Relaxed structures: Sc2Ge2O7

In Sc2Ge2O7, one Ge atom in 6 was replaced by Be, Ti or Ir. All runs used one cell of 33 atoms, in which the atoms and the lattice relaxed.

Be substituting for Ge in Sc2Ge2O7 (C2/m), 1 in 6, spin-polarized, relaxed in PBEsol:
33
Lattice="-5.3895 0 -4.7826 -4.2834 -4.3367 4.834 -4.2834 4.3367 4.834" pbc="T T T"
Be -4.34 0 -2.837
O -5.773 0 -2.202
Ge -7.483 0 -1.842
O -3.625 0 -1.342
O -7.782 -1.447 -0.878
O -7.782 1.447 -0.878
Sc -6.447 -2.704 0.076
Sc -6.447 2.704 0.076
O -8.4 -3.104 0.958
O -5.115 -1.45 1.036
O -5.115 1.45 1.036
O -8.4 3.104 0.958
O -9.544 0 1.329
O -2.826 0 1.334
Ge -5.427 0 1.992
O -7.145 0 2.177
Ge -8.739 0 2.935
O -10.821 0 3.531
O -4.639 0 3.561
O -5.655 -2.89 3.803
O -5.655 2.89 3.803
O -8.807 -1.487 3.869
O -8.807 1.487 3.869
Sc -7.539 -2.731 4.822
Sc -4.304 -1.709 4.818
Sc -4.304 1.709 4.818
Sc -7.539 2.731 4.822
O -6.23 -1.488 5.807
O -6.23 1.488 5.807
O -10.246 0 6.096
Ge -6.307 0 6.744
O -7.847 0 7.592
Ge -9.568 0 7.7

Be substituting for Ge in Sc2Ge2O7 (C2/m), 1 in 6, spin-polarized, relaxed in r2SCAN:
33
Lattice="-5.4304 0 -4.769 -4.3255 -4.3262 4.831 -4.3255 4.3262 4.831" pbc="T T T"
Be -4.403 0 -2.832
O -5.81 0 -2.168
Ge -7.514 0 -1.842
O -3.68 0 -1.335
O -7.846 -1.437 -0.886
O -7.846 1.437 -0.886
Sc -6.501 -2.699 0.067
Sc -6.501 2.699 0.067
O -8.476 -3.104 0.965
O -5.156 -1.442 1.042
O -5.156 1.442 1.042
O -8.476 3.104 0.965
O -9.561 0 1.331
O -2.838 0 1.339
Ge -5.465 0 1.992
O -7.164 0 2.238
Ge -8.772 0 2.919
O -10.957 0 3.529
O -4.694 0 3.556
O -5.722 -2.89 3.803
O -5.722 2.89 3.803
O -8.887 -1.464 3.865
O -8.887 1.464 3.865
Sc -7.606 -2.707 4.839
Sc -4.344 -1.692 4.81
Sc -4.344 1.692 4.81
Sc -7.606 2.707 4.839
O -6.283 -1.463 5.82
O -6.283 1.463 5.82
O -10.354 0 6.107
Ge -6.415 0 6.767
O -7.968 0 7.552
Ge -9.677 0 7.701

Be substituting for Ge in Sc2Ge2O7 (C2/m), 1 in 6, spin-polarized, relaxed in HSE06:
33
Lattice="-5.419 0 -4.7758 -4.314 -4.3275 4.8351 -4.314 4.3275 4.8351" pbc="T T T"
Be -4.429 0 -2.857
O -5.773 0 -2.105
Ge -7.472 0 -1.844
O -3.677 0 -1.34
O -7.83 -1.433 -0.885
O -7.83 1.433 -0.885
Sc -6.486 -2.703 0.062
Sc -6.486 2.703 0.062
O -8.475 -3.126 0.94
O -8.475 3.126 0.94
O -5.146 -1.442 1.041
O -5.146 1.442 1.041
O -9.554 0 1.346
O -2.836 0 1.351
Ge -5.451 0 1.986
O -7.15 0 2.227
Ge -8.745 0 2.927
O -10.932 0 3.533
O -4.701 0 3.561
O -5.707 -2.903 3.809
O -5.707 2.903 3.809
O -8.855 -1.454 3.884
O -8.855 1.454 3.884
Sc -4.334 -1.689 4.8
Sc -4.334 1.689 4.8
Sc -7.582 -2.701 4.865
Sc -7.582 2.701 4.865
O -6.255 -1.464 5.818
O -6.255 1.464 5.818
O -10.348 0 6.12
Ge -6.367 0 6.762
O -7.943 0 7.499
Ge -9.64 0 7.7

Ti substituting for Ge in Sc2Ge2O7 (C2/m), 1 in 6, relaxed in PBEsol:
33
Lattice="-5.4374 0 -4.8602 -4.2737 -4.3676 4.858 -4.2737 4.3676 4.858" pbc="T T T"
Ti -4.238 0 -2.906
O -5.952 0 -2.468
Ge -7.64 0 -1.962
O -3.489 0 -1.213
O -7.774 -1.481 -1.02
O -7.774 1.481 -1.02
Sc -6.495 -2.7 -0.009
Sc -9.697 -1.65 -0.002
Sc -9.697 1.65 -0.002
Sc -6.495 2.7 -0.009
O -8.392 -2.835 0.962
O -5.178 -1.463 0.988
O -5.178 1.463 0.988
O -8.392 2.835 0.962
O -9.377 0 1.319
O -2.988 0 1.31
Ge -5.319 0 1.962
O -6.903 0 2.683
Ge -8.62 0 2.919
O -4.433 0 3.514
O -11.107 0 3.553
O -5.569 -2.904 3.869
O -8.869 -1.465 3.877
O -8.869 1.465 3.877
O -5.569 2.904 3.869
Sc -7.511 -2.698 4.872
Sc -7.511 2.698 4.872
O -6.15 -1.467 5.847
O -6.15 1.467 5.847
O -10.629 0 6.232
Ge -6.4 0 6.8
O -8.13 0 6.99
Ge -9.691 0 7.759

Ti substituting for Ge in Sc2Ge2O7 (C2/m), 1 in 6, relaxed in r2SCAN:
33
Lattice="-5.4751 0 -4.84 -4.3195 -4.3638 4.8559 -4.3195 4.3638 4.8559" pbc="T T T"
Ti -4.248 0 -2.897
O -5.975 0 -2.472
Ge -7.637 0 -1.961
O -3.546 0 -1.191
O -7.837 -1.453 -1.012
O -7.837 1.453 -1.012
Sc -6.547 -2.688 0.002
Sc -9.788 -1.641 0.014
Sc -9.788 1.641 0.014
Sc -6.547 2.688 0.002
O -8.451 -2.828 0.974
O -5.213 -1.453 1.009
O -5.213 1.453 1.009
O -8.451 2.828 0.974
O -9.482 0 1.347
O -2.993 0 1.335
Ge -5.393 0 1.978
O -7.016 0 2.563
Ge -8.697 0 2.921
O -4.564 0 3.536
O -11.229 0 3.571
O -5.625 -2.915 3.868
O -8.946 -1.448 3.886
O -8.946 1.448 3.886
O -5.625 2.915 3.868
Sc -7.587 -2.7 4.888
Sc -7.587 2.7 4.888
O -6.221 -1.457 5.856
O -6.221 1.457 5.856
O -10.715 0 6.255
Ge -6.476 0 6.806
O -8.196 0 7.024
Ge -9.76 0 7.758

Ti substituting for Ge in Sc2Ge2O7 (C2/m), 1 in 6, relaxed in HSE06:
33
Lattice="-5.4507 0 -4.8341 -4.309 -4.375 4.8597 -4.309 4.375 4.8597" pbc="T T T"
Ti -4.228 0 -2.901
O -5.943 0 -2.462
Ge -7.6 0 -1.945
O -3.524 0 -1.198
O -7.805 -1.447 -0.992
O -7.805 1.447 -0.992
Sc -6.522 -2.699 0.009
Sc -9.756 -1.641 0.024
Sc -9.756 1.641 0.024
Sc -6.522 2.699 0.009
O -8.427 -2.852 0.97
O -5.191 -1.453 1.005
O -5.191 1.453 1.005
O -8.427 2.852 0.97
O -2.986 0 1.349
O -9.476 0 1.366
Ge -5.373 0 1.971
O -7.014 0 2.499
Ge -8.674 0 2.934
O -4.57 0 3.541
O -11.174 0 3.578
O -5.609 -2.926 3.884
O -8.906 -1.445 3.902
O -8.906 1.445 3.902
O -5.609 2.926 3.884
Sc -7.564 -2.716 4.896
Sc -7.564 2.716 4.896
O -6.216 -1.456 5.855
O -6.216 1.456 5.855
O -10.677 0 6.269
Ge -6.452 0 6.807
O -8.162 0 7.078
Ge -9.737 0 7.781

Ir substituting for Ge in Sc2Ge2O7 (C2/m), 1 in 6, spin-polarized, relaxed in PBEsol:
33
Lattice="-5.416 -0.0276 -4.8889 -4.2981 -4.3721 4.9082 -4.2654 4.3542 4.921" pbc="T T T"
Ir -4.085 -0.086 -2.875
O -5.86 -0.676 -2.414
Ge -7.438 -0.102 -1.957
O -3.688 0.042 -1.027
O -7.634 1.36 -1.011
O -7.875 -1.485 -0.945
Sc -6.475 -2.654 -0.028
Sc -6.448 2.673 -0.028
O -8.399 2.989 0.624
O -8.401 -2.983 0.854
O -5.161 -1.469 1.065
O -5.122 1.533 1.084
O -9.565 0 1.424
O -2.971 0.01 1.439
Ge -5.354 0.029 1.995
O -7.096 0.073 2.148
Ge -8.63 0.003 2.958
O -11.022 0.011 3.635
O -4.707 0.022 3.642
O -5.612 -2.916 3.936
O -8.799 -1.458 3.929
O -5.632 2.923 3.911
O -8.782 1.424 3.99
Sc -4.332 -1.644 4.904
Sc -4.338 1.663 4.893
Sc -7.535 -2.703 5.021
Sc -7.533 2.724 5.011
O -6.197 1.474 5.91
O -6.157 -1.517 5.977
O -10.63 0.044 6.393
Ge -6.298 0.001 6.884
O -8.053 -0.049 7.133
Ge -9.603 0.003 7.88

Ir substituting for Ge in Sc2Ge2O7 (C2/m), 1 in 6, spin-polarized, relaxed in r2SCAN:
33
Lattice="-5.457 -0.0237 -4.8741 -4.3394 -4.3637 4.9064 -4.3131 4.353 4.9197" pbc="T T T"
Ir -4.122 -0.098 -2.88
O -5.902 -0.697 -2.413
Ge -7.472 -0.115 -1.965
O -7.94 -1.479 -0.954
O -3.73 0.055 -1.022
O -7.64 1.341 -1.031
Sc -6.535 -2.647 -0.025
Sc -6.499 2.667 -0.038
O -8.468 2.974 0.612
O -8.473 -2.958 0.882
O -5.215 -1.441 1.078
O -5.165 1.523 1.097
O -9.581 0.019 1.413
O -2.945 0.011 1.424
Ge -5.423 0.04 2.012
O -7.133 0.089 2.251
Ge -8.703 0.017 2.956
O -11.147 0.022 3.621
O -4.73 0.039 3.628
O -5.664 -2.906 3.933
O -8.887 -1.433 3.927
O -5.713 2.932 3.917
O -8.881 1.423 3.991
Sc -4.369 -1.619 4.906
Sc -4.407 1.663 4.91
Sc -7.607 -2.688 5.027
Sc -7.619 2.731 5.018
O -6.284 1.452 5.924
O -6.221 -1.473 5.973
O -10.732 0.048 6.4
Ge -6.44 0.004 6.902
O -8.168 -0.068 7.174
Ge -9.728 0.011 7.888
